Computed properties of HfZrTi2Ge2 (P21/m)

HfZrTi2Ge2 was built from HfTiSi (P4/nmm) by replacing Si by Ge, then making a 2 + 2 superlattice of Hf and Zr (100) planes (on the ordered crystal's own axes).

VASP relaxed the cell in r2SCAN, with PBE PAW potentials (Ti_sv, Ge_d, Zr_sv, Hf_pv), a 500 eV cutoff, Gaussian smearing of 0.1 eV. A copy was also relaxed with PBEsol (VASP) and the machine-learned potential PET-OMAD-S.

Computing times, on virtual CPUs of a shared Intel Xeon server
Method | k-points | One run
r2SCAN (VASP) | 9×5×4 | not given
r2SCAN (GPAW) | 9×5×4 | 10 min on 8 CPUs
PBEsol (VASP) | 9×5×4 | not given
rSCAN (VASP) | 9×5×4 | not given
rMS-RPBEl (VASP) | 9×5×4 | not given
PET-OMAD-S | n/a | under 1 s on 1 CPU
One run is the wall time to compute the 12-atom cell from scratch, at fixed geometry with those k-points, plus any analysis of its bands, orbitals and charges, which differs between methods.

The density of states is a broadened average over interpolated bands, and can be 20% or more from the value at the Fermi level itself.

{"space_group": "P21/m (No. 11)", "abc_angstrom": [7.38, 3.812, 7.626], "angles": [90, 90.01, 90], "sites": [["Ge", "2e", 0.7409, 0.25, 0.3732], ["Ge", "2e", 0.2632, 0.75, 0.1231], ["Ti", "2e", 0.0011, 0.25, 0.1234], ["Ti", "2e", 0.0008, 0.75, 0.3734], ["Zr", "2e", 0.3578, 0.25, 0.3751], ["Hf", "2e", 0.3564, 0.25, 0.8749]]}

Property | r2SCAN | PBEsol | PET-OMAD-S
Formation energy (eV/atom) | −0.780 | −0.777 | −0.790
Volume per atom (Å³) | 17.88 | 17.42 | 17.46
Bulk modulus (GPa) | n/a | n/a | 120
Density of states within 0.4 eV of E_F (states/eV per atom) | 0.75 | 0.79 | n/a

It has no band gap in r2SCAN, and the states at the Fermi level are mainly Ti d.

At 0 K, PET-OMAD-S finds no imaginary vibration in a supercell of 24 atoms.